NaLaW2Se8 (I-4)

This crystal was modelled from LiLaW2O8 (I-4) by replacing O by Se, then replacing Li by Na.

Method
GPAW relaxed the cell in PBEsol, with GPAW's PBE PAW data sets, plane waves to 500 eV, Gaussian smearing of 0.02 eV. A copy was also relaxed with the machine-learned potential PET-OMat-S.

Computing times, on virtual CPUs of a shared server
Method | k-points | One run
PBEsol (GPAW) | 6×6×6 | 6 min on 6 CPUs
PET-OMat-S | n/a | under 1 s on 1 CPU
One run is the wall time to compute the 12-atom cell from scratch, at fixed geometry with those k-points, plus any analysis of its bands, orbitals and charges, which differs between methods.

Properties
Property | Method and value
Formation energy (eV/atom) | PBEsol gives −0.547, PET-OMat-S gives −0.624
Volume per atom (Å³) | PBEsol gives 27.33, PET-OMat-S gives 28.81
Bulk modulus (GPa) | PET-OMat-S gives 30

Stability
At 0 K, PET-OMat-S finds no imaginary vibration at the zone centre.

Structure
{"space_group": "I-4 (No. 82)", "abc_angstrom": [6.454, 6.454, 15.747], "angles": [90, 90, 90], "sites": [["Na", "2d", 0.5, 0, 0.25], ["Se", "8g", 0.2662, 0.3683, 0.333], ["Se", "8g", 0.3648, 0.2325, 0.0817], ["La", "2a", 0, 0, 0], ["W", "2c", 0, 0.5, 0.25], ["W", "2b", 0, 0, 0.5]]}

Na has 8 Se at 3.10 to 3.17 Å; La has 8 Se at 3.07 to 3.15 Å; W has 4 Se at 2.32 Å.